Trigonal Ir3RhP4S4 from first principles

This crystal was modelled from IrSbS (P213) by replacing Sb by P, then replacing 25% of the Ir by Rh in an ordered pattern.

The geometry is from HSE06 (our DFT code, 420 eV cutoff) under symmetry constraints. Single-point runs followed with SCAN (GPAW). Values from r2SCAN (our DFT code) and the machine-learned potential MACE-MPA-0 follow a separate relaxation.

Computing times, on virtual CPUs of a shared AMD EPYC server
Method | k-points | One run
HSE06 (our DFT code) | 4×4×4 | 66 s on 2 CPUs
r2SCAN (our DFT code) | 4×4×4 | 23 s on 1 CPU
SCAN (GPAW) | 4×4×4 | not given
RS-DDH (our DFT code) | 3×3×3 | 42 s on 1 CPU
HSE06+BSE (VASP) | 5×5×5 | not given
MACE-MPA-0 | n/a | under 1 s on 1 CPU
PBEsol+DMFT (w2dynamics) | 6×6×6 | not given
One run is the wall time to compute the 12-atom cell from scratch, at fixed geometry with those k-points, plus any analysis of its bands, orbitals and charges, which differs between methods. One run of RS-DDH (our DFT code) leaves out the run for its permittivity. The time of a method with +BSE in its name includes its semilocal bands and screening, but not the run whose gap it borrows. DMFT's k-points and times are for primitive cells, which can have fewer atoms, and one run covers its bands and all the iterations of its loop.

Spin-orbit coupling is left out of the properties listed below, though the crystal holds Ir. The formation energy's elemental references include orthorhombic P and the S8 molecule.

{"space_group": "R3 (No. 146, hexagonal axes)", "abc_angstrom": [7.97, 7.97, 9.763], "angles": [90, 90, 120], "sites": [["S", "3a", 0, 0, 0.6097], ["S", "9b", 0.2609, 0.2407, 0.1301], ["P", "3a", 0, 0, 0.3884], ["P", "9b", 0.4076, 0.0928, 0.2037], ["Rh", "3a", 0, 0, 0.9954], ["Ir", "9b", 0.003, 0.4963, 0.0017]]}

At 0 K, HSE06 finds no imaginary vibration at the zone centre.

Property | Method and value
Band gap (eV) | HSE06 gives 2.66, r2SCAN gives 2.09, SCAN gives 2.16
Formation energy (eV/atom) | HSE06 gives −0.958, r2SCAN gives −0.880, MACE-MPA-0 gives −0.739
Volume per atom (Å³) | HSE06 gives 14.92, r2SCAN gives 15.17, MACE-MPA-0 gives 15.64
Bulk modulus (GPa) | MACE-MPA-0 gives 183
Harmonic-mean hole mass (m_e) | r2SCAN gives 0.53
Shear modulus (GPa) | MACE-MPA-0 gives 111
Debye temperature from elasticity (K) | MACE-MPA-0 gives 484

In HSE06 the gap is indirect. Dynamical mean-field theory (PBEsol+DMFT in w2dynamics; U = 4.5 eV and J = 0.67 eV on Rh d; a static U of 2 eV on P p and 3 eV on S p) describes the paramagnet at 600 K. Such results depend on U and J, and a gap is typically 0.6 eV off. The paramagnet is an insulator, whose states are 5% Rh d just below the gap and 19% just above. It has a gap of about 2.1 eV and no large unscreened d moment. Excitons were added by the Bethe-Salpeter equation (HSE06+BSE, in VASP), on r2SCAN bands moved rigidly to the gap of HSE06. The equation's k-mesh and limited bands can put its refractive index 5% off, or 10% near the absorption edge. HSE06's gap is often 1 to 3 eV too narrow in a wide-gap crystal, and about 1 eV in a thin film, which puts the excitons too low by as much, and an index up to 15% too high. In HSE06+BSE, the mean refractive index at 589 nm is 4.11.